Relaxed structures: Si

A uniaxial stress strained pure Si along [010]. Positive strain is tensile. The atoms and the rest of the lattice relaxed, so that the only stress is the imposed one.

Si (Cmcm), relaxed in BEEF-vdW (VASP):
{"group": "Cmcm", "cell": {"a": 3.843, "b": 10.737, "c": 12.719}, "sites": [["Si", "8f", 0, 0.0285, 0.5906], ["Si", "8f", 0, 0.2426, 0.5549], ["Si", "8f", 0, 0.4286, 0.6573]]}

Si (Cmcm), -1.6% uniaxial strain along [010], relaxed in HSE06 (our DFT code):
{"group": "Cmcm", "cell": {"a": 3.84, "b": 10.521, "c": 12.738}, "sites": [["Si", "8f", 0, 0.0282, 0.5904], ["Si", "8f", 0, 0.2434, 0.5542], ["Si", "8f", 0, 0.4293, 0.6577]]}

Si (Cmcm), -1.6% uniaxial strain along [010], relaxed in PBEsol (VASP):
{"group": "Cmcm", "cell": {"a": 3.838, "b": 10.526, "c": 12.713}, "sites": [["Si", "8f", 0, 0.0284, 0.5905], ["Si", "8f", 0, 0.2438, 0.5543], ["Si", "8f", 0, 0.4296, 0.6577]]}

Si (Cmcm), -1.6% uniaxial strain along [010], relaxed in r2SCAN (our DFT code):
{"group": "Cmcm", "cell": {"a": 3.842, "b": 10.545, "c": 12.736}, "sites": [["Si", "8f", 0, 0.0284, 0.5905], ["Si", "8f", 0, 0.2434, 0.5544], ["Si", "8f", 0, 0.4294, 0.6577]]}

Si (Cmcm), -1.6% uniaxial strain along [010], relaxed in LDA (our DFT code):
{"group": "Cmcm", "cell": {"a": 3.814, "b": 10.468, "c": 12.627}, "sites": [["Si", "8f", 0, 0.0285, 0.5906], ["Si", "8f", 0, 0.2437, 0.5544], ["Si", "8f", 0, 0.4296, 0.6577]]}

Si (Cmcm), -1.6% uniaxial strain along [010], relaxed in BEEF-vdW (VASP):
{"group": "Cmcm", "cell": {"a": 3.853, "b": 10.565, "c": 12.771}, "sites": [["Si", "8f", 0, 0.0281, 0.5906], ["Si", "8f", 0, 0.2433, 0.5544], ["Si", "8f", 0, 0.4293, 0.6577]]}

Si (Cmcm), -0.8% uniaxial strain along [010], relaxed in HSE06 (our DFT code):
{"group": "Cmcm", "cell": {"a": 3.834, "b": 10.606, "c": 12.711}, "sites": [["Si", "8f", 0, 0.0283, 0.5904], ["Si", "8f", 0, 0.2431, 0.5545], ["Si", "8f", 0, 0.429, 0.6575]]}

Si (Cmcm), -0.8% uniaxial strain along [010], relaxed in PBEsol (VASP):
{"group": "Cmcm", "cell": {"a": 3.832, "b": 10.612, "c": 12.684}, "sites": [["Si", "8f", 0, 0.0286, 0.5906], ["Si", "8f", 0, 0.2434, 0.5546], ["Si", "8f", 0, 0.4292, 0.6574]]}

Si (Cmcm), -0.8% uniaxial strain along [010], relaxed in r2SCAN (our DFT code):
{"group": "Cmcm", "cell": {"a": 3.837, "b": 10.631, "c": 12.71}, "sites": [["Si", "8f", 0, 0.0285, 0.5906], ["Si", "8f", 0, 0.243, 0.5547], ["Si", "8f", 0, 0.4291, 0.6575]]}

Si (Cmcm), -0.8% uniaxial strain along [010], relaxed in LDA (our DFT code):
{"group": "Cmcm", "cell": {"a": 3.808, "b": 10.553, "c": 12.598}, "sites": [["Si", "8f", 0, 0.0287, 0.5907], ["Si", "8f", 0, 0.2433, 0.5547], ["Si", "8f", 0, 0.4292, 0.6574]]}

Si (Cmcm), -0.8% uniaxial strain along [010], relaxed in BEEF-vdW (VASP):
{"group": "Cmcm", "cell": {"a": 3.848, "b": 10.65, "c": 12.744}, "sites": [["Si", "8f", 0, 0.0283, 0.5906], ["Si", "8f", 0, 0.2429, 0.5546], ["Si", "8f", 0, 0.4289, 0.6575]]}

Si (Cmcm), +0.8% uniaxial strain along [010], relaxed in HSE06 (our DFT code):
{"group": "Cmcm", "cell": {"a": 3.824, "b": 10.778, "c": 12.66}, "sites": [["Si", "8f", 0, 0.0287, 0.5905], ["Si", "8f", 0, 0.2424, 0.555], ["Si", "8f", 0, 0.4283, 0.657]]}

Si (Cmcm), +0.8% uniaxial strain along [010], relaxed in PBEsol (VASP):
{"group": "Cmcm", "cell": {"a": 3.821, "b": 10.783, "c": 12.629}, "sites": [["Si", "8f", 0, 0.029, 0.5907], ["Si", "8f", 0, 0.2427, 0.5551], ["Si", "8f", 0, 0.4284, 0.6569]]}

Si (Cmcm), +0.8% uniaxial strain along [010], relaxed in r2SCAN (our DFT code):
{"group": "Cmcm", "cell": {"a": 3.827, "b": 10.803, "c": 12.661}, "sites": [["Si", "8f", 0, 0.0288, 0.5906], ["Si", "8f", 0, 0.2424, 0.5552], ["Si", "8f", 0, 0.4284, 0.657]]}

Si (Cmcm), +0.8% uniaxial strain along [010], relaxed in LDA (our DFT code):
{"group": "Cmcm", "cell": {"a": 3.796, "b": 10.723, "c": 12.544}, "sites": [["Si", "8f", 0, 0.029, 0.5908], ["Si", "8f", 0, 0.2426, 0.5552], ["Si", "8f", 0, 0.4284, 0.657]]}

Si (Cmcm), +0.8% uniaxial strain along [010], relaxed in BEEF-vdW (VASP):
{"group": "Cmcm", "cell": {"a": 3.838, "b": 10.822, "c": 12.695}, "sites": [["Si", "8f", 0, 0.0286, 0.5907], ["Si", "8f", 0, 0.2423, 0.5551], ["Si", "8f", 0, 0.4283, 0.6571]]}

Si (Cmcm), +1.6% uniaxial strain along [010], relaxed in HSE06 (our DFT code):
{"group": "Cmcm", "cell": {"a": 3.819, "b": 10.863, "c": 12.636}, "sites": [["Si", "8f", 0, 0.0288, 0.5905], ["Si", "8f", 0, 0.2422, 0.5552], ["Si", "8f", 0, 0.428, 0.6568]]}

Si (Cmcm), +1.6% uniaxial strain along [010], relaxed in PBEsol (VASP):
{"group": "Cmcm", "cell": {"a": 3.816, "b": 10.869, "c": 12.603}, "sites": [["Si", "8f", 0, 0.0291, 0.5907], ["Si", "8f", 0, 0.2424, 0.5554], ["Si", "8f", 0, 0.4281, 0.6567]]}

Si (Cmcm), +1.6% uniaxial strain along [010], relaxed in r2SCAN (our DFT code):
{"group": "Cmcm", "cell": {"a": 3.822, "b": 10.888, "c": 12.638}, "sites": [["Si", "8f", 0, 0.0289, 0.5906], ["Si", "8f", 0, 0.2421, 0.5554], ["Si", "8f", 0, 0.4281, 0.6568]]}

Si (Cmcm), +1.6% uniaxial strain along [010], relaxed in LDA (our DFT code):
{"group": "Cmcm", "cell": {"a": 3.791, "b": 10.808, "c": 12.518}, "sites": [["Si", "8f", 0, 0.0292, 0.5908], ["Si", "8f", 0, 0.2423, 0.5555], ["Si", "8f", 0, 0.4281, 0.6567]]}

Si (Cmcm), +1.6% uniaxial strain along [010], relaxed in BEEF-vdW (VASP):
{"group": "Cmcm", "cell": {"a": 3.833, "b": 10.908, "c": 12.672}, "sites": [["Si", "8f", 0, 0.0288, 0.5907], ["Si", "8f", 0, 0.2421, 0.5554], ["Si", "8f", 0, 0.428, 0.6569]]}

Si (Cmcm), +1.6% uniaxial strain along [010], other dimensions held, relaxed in HSE06 (our DFT code):
{"group": "Cmcm", "cell": {"a": 3.829, "b": 10.863, "c": 12.685}, "sites": [["Si", "8f", 0, 0.0287, 0.5904], ["Si", "8f", 0, 0.2422, 0.555], ["Si", "8f", 0, 0.4281, 0.6568]]}

Si (Cmcm), +1.6% uniaxial strain along [010], other dimensions held, relaxed in PBEsol (VASP):
{"group": "Cmcm", "cell": {"a": 3.826, "b": 10.869, "c": 12.656}, "sites": [["Si", "8f", 0, 0.029, 0.5906], ["Si", "8f", 0, 0.2424, 0.5552], ["Si", "8f", 0, 0.4282, 0.6568]]}

Si (Cmcm), +1.6% uniaxial strain along [010], other dimensions held, relaxed in r2SCAN (our DFT code):
{"group": "Cmcm", "cell": {"a": 3.832, "b": 10.888, "c": 12.685}, "sites": [["Si", "8f", 0, 0.0288, 0.5905], ["Si", "8f", 0, 0.2422, 0.5552], ["Si", "8f", 0, 0.4282, 0.6569]]}

Si (Cmcm), +1.6% uniaxial strain along [010], other dimensions held, relaxed in LDA (our DFT code):
{"group": "Cmcm", "cell": {"a": 3.802, "b": 10.808, "c": 12.571}, "sites": [["Si", "8f", 0, 0.029, 0.5906], ["Si", "8f", 0, 0.2424, 0.5553], ["Si", "8f", 0, 0.4282, 0.6568]]}

Si (Cmcm), +1.6% uniaxial strain along [010], other dimensions held, relaxed in BEEF-vdW (VASP):
{"group": "Cmcm", "cell": {"a": 3.843, "b": 10.908, "c": 12.719}, "sites": [["Si", "8f", 0, 0.0286, 0.5905], ["Si", "8f", 0, 0.2421, 0.5552], ["Si", "8f", 0, 0.4281, 0.6569]]}
